Relaxed structures: La5Se4S

Films of La5Se4S with (110) faces were cut to different thicknesses. Each has the bulk's composition, and bare surfaces. Indices refer to the conventional cell of the ordered crystal (I4/mmm). On the cubic axes of the simpler crystal in which S and Se aren't told apart, (110) is of the type {100}. The in-plane lattice was held at the bulk's, and all atoms relaxed.

The (110) surface of La5Se4S (I4/mmm), 6.0 Å film, relaxed in r2SCAN:
20
Lattice="6.0681 0 0 -3.034 15.1569 0 0 0 15.9909" pbc="T T F"
Se 3.034 3.02 6.243
Se 0 12.137 6.243
Se 0 6.035 6.25
Se 3.034 9.122 6.25
S 0 0 6.387
La 3.034 0 6.717
La 0 2.959 6.71
La 3.034 6.065 6.707
La 0 9.091 6.707
La 3.034 12.198 6.71
La 0 0 9.274
La 3.034 2.959 9.281
La 0 6.065 9.284
La 3.034 9.091 9.284
La 0 12.198 9.281
S 3.034 0 9.604
Se 0 3.02 9.748
Se 3.034 6.035 9.74
Se 0 9.122 9.74
Se 3.034 12.137 9.748

The (110) surface of La5Se4S (I4/mmm), 6.0 Å film, relaxed in PBEsol:
20
Lattice="5.9811 0 0 -2.9906 14.9379 0 0 0 15.9909" pbc="T T F"
Se 2.991 2.978 6.278
Se 0 5.948 6.287
Se 2.991 8.99 6.287
Se 0 11.96 6.278
S 0 0 6.425
La 2.991 0 6.715
La 0 2.916 6.712
La 2.991 5.977 6.708
La 0 8.961 6.708
La 2.991 12.022 6.712
La 0 0 9.276
La 2.991 2.916 9.279
La 0 5.977 9.283
La 2.991 8.961 9.283
La 0 12.022 9.279
S 2.991 0 9.566
Se 0 2.978 9.712
Se 2.991 5.948 9.704
Se 0 8.99 9.704
Se 2.991 11.96 9.712

The (110) surface of La5Se4S (I4/mmm), 9.0 Å film, relaxed in r2SCAN:
30
Lattice="6.0681 0 0 -3.034 15.1569 0 0 0 18.9817" pbc="T T F"
Se 3.034 3.016 6.273
Se 0 6.025 6.275
Se 3.034 9.132 6.275
Se 0 12.141 6.273
S 0 0 6.433
La 0 2.94 6.627
La 3.034 6.08 6.628
La 0 9.077 6.628
La 3.034 12.217 6.627
La 3.034 0 6.73
La 0 0 9.491
S 3.034 0 9.491
La 3.034 2.931 9.491
Se 0 3.053 9.491
Se 3.034 5.995 9.491
La 0 6.113 9.491
La 3.034 9.044 9.491
Se 0 9.162 9.491
Se 3.034 12.104 9.491
La 0 12.225 9.491
La 3.034 0 12.252
La 0 2.94 12.354
La 3.034 6.08 12.354
La 0 9.077 12.354
La 3.034 12.217 12.354
S 0 0 12.549
Se 3.034 3.016 12.708
Se 0 6.025 12.706
Se 3.034 9.132 12.706
Se 0 12.141 12.708

The (110) surface of La5Se4S (I4/mmm), 9.0 Å film, relaxed in PBEsol:
30
Lattice="5.9811 0 0 -2.9906 14.9379 0 0 0 18.9817" pbc="T T F"
Se 2.991 2.971 6.323
Se 0 5.944 6.329
Se 2.991 8.994 6.329
Se 0 11.967 6.323
S 0 0 6.483
La 0 2.904 6.658
La 2.991 5.982 6.657
La 0 8.956 6.657
La 2.991 12.034 6.658
La 2.991 0 6.757
La 0 0 9.491
S 2.991 0 9.491
La 2.991 2.907 9.491
Se 0 2.998 9.491
Se 2.991 5.928 9.491
La 0 6.001 9.491
La 2.991 8.937 9.491
Se 0 9.01 9.491
Se 2.991 11.94 9.491
La 0 12.031 9.491
La 2.991 0 12.225
La 0 2.904 12.324
La 2.991 5.982 12.325
La 0 8.956 12.325
La 2.991 12.034 12.324
S 0 0 12.498
Se 2.991 2.971 12.658
Se 0 5.944 12.653
Se 2.991 8.994 12.653
Se 0 11.967 12.658

The (110) surface of La5Se4S (I4/mmm), 12.0 Å film, relaxed in r2SCAN:
40
Lattice="6.0681 0 0 -3.034 15.1569 0 0 0 21.9726" pbc="T T F"
Se 0 6.016 6.234
Se 3.034 9.141 6.234
Se 3.034 3.019 6.253
Se 0 12.138 6.253
S 0 0 6.452
La 0 2.928 6.6
La 3.034 6.088 6.594
La 0 9.069 6.594
La 3.034 12.229 6.6
La 3.034 0 6.715
La 3.034 2.933 9.401
La 0 6.099 9.377
La 3.034 9.058 9.377
La 0 12.224 9.401
La 0 0 9.471
S 3.034 0 9.549
Se 0 3.049 9.531
Se 3.034 6.005 9.536
Se 0 9.152 9.536
Se 3.034 12.108 9.531
S 0 0 12.424
Se 3.034 3.049 12.442
Se 0 6.005 12.436
Se 3.034 9.152 12.436
Se 0 12.108 12.442
La 3.034 0 12.501
La 0 2.933 12.572
La 3.034 6.099 12.596
La 0 9.058 12.596
La 3.034 12.224 12.572
La 0 0 15.257
La 3.034 2.928 15.372
La 0 6.088 15.378
La 3.034 9.069 15.378
La 0 12.229 15.372
S 3.034 0 15.52
Se 0 3.019 15.72
Se 3.034 6.016 15.738
Se 0 9.141 15.738
Se 3.034 12.138 15.72

The (110) surface of La5Se4S (I4/mmm), 12.0 Å film, relaxed in PBEsol:
40
Lattice="5.9811 0 0 -2.9906 14.9379 0 0 0 21.9726" pbc="T T F"
Se 2.991 2.971 6.323
Se 0 5.939 6.319
Se 2.991 8.999 6.319
Se 0 11.967 6.323
S 0 0 6.537
La 2.991 5.984 6.646
La 0 8.954 6.646
La 0 2.896 6.657
La 2.991 12.042 6.657
La 2.991 0 6.764
La 2.991 2.904 9.437
La 0 5.997 9.428
La 2.991 8.941 9.428
La 0 12.034 9.437
La 0 0 9.517
Se 0 2.998 9.546
Se 2.991 5.929 9.542
Se 0 9.009 9.542
Se 2.991 11.94 9.546
S 2.991 0 9.552
S 0 0 12.42
Se 2.991 2.998 12.427
Se 0 5.929 12.43
Se 2.991 9.009 12.43
Se 0 11.94 12.427
La 2.991 0 12.455
La 0 2.904 12.536
La 2.991 5.997 12.544
La 0 8.941 12.544
La 2.991 12.034 12.536
La 0 0 15.208
La 2.991 2.896 15.316
La 0 5.984 15.327
La 2.991 8.954 15.327
La 0 12.042 15.316
S 2.991 0 15.436
Se 0 2.971 15.65
Se 2.991 11.967 15.65
Se 2.991 5.939 15.654
Se 0 8.999 15.654
